Crystal record: HfTi2TaN4 (P2/m)

HfTi2TaN4 was modelled from HfTi2NbN4 (P2/m; itself made from TiN by substitution) by replacing Nb by Ta.

How was it computed?
We optimised the atoms and lattice with plane-wave PBE in GPAW, keeping the symmetry. For comparison we relaxed it with the machine-learned potential PET-OMat-S.

Computing times, on virtual CPUs of a shared server
Method | k-points | One run
PBE (GPAW) | 7×12×7 | 4.4 min on 8 CPUs
r2SCAN (Quantum ESPRESSO) | 7×12×7 | not given
PET-OMat-S | n/a | under 1 s on 1 CPU
One run is the wall time to compute the 8-atom cell from scratch, at fixed geometry with those k-points, plus any analysis of its bands, orbitals and charges, which differs between methods.

The density of states is a broadened average over interpolated bands, and can be 20% or more from the value at the Fermi level itself.

What does the calculation predict?
Formation energy (eV/atom): PBE gives −1.481, PET-OMat-S gives −1.578
Volume per atom (Å³): PBE gives 10.48, PET-OMat-S gives 10.45
Bulk modulus (GPa): PET-OMat-S gives 269
Density of states at E_F (states/eV per atom): PBE gives 0.43

It has no band gap in PBE.

What is known of its stability?
At 0 K, PET-OMat-S finds it unstable, with imaginary vibration in a supercell of 64 atoms (down to 75i cm⁻¹).

Where are the atoms?
The crystal is monoclinic (P2/m). Its primitive cell in extended XYZ format, in Å:
8
Lattice="-1.7832 0 5.0438 0 -3.0945 0 5.3681 0 0.0073" pbc="T T T"
N -0.011 0 3.738
N 3.596 0 1.313
N 0.879 -1.547 1.303
N 2.706 -1.547 3.748
Ti 1.792 0 2.526
Ti -0.892 -1.547 2.522
Ta 0 0 0
Hf 2.684 -1.547 0.004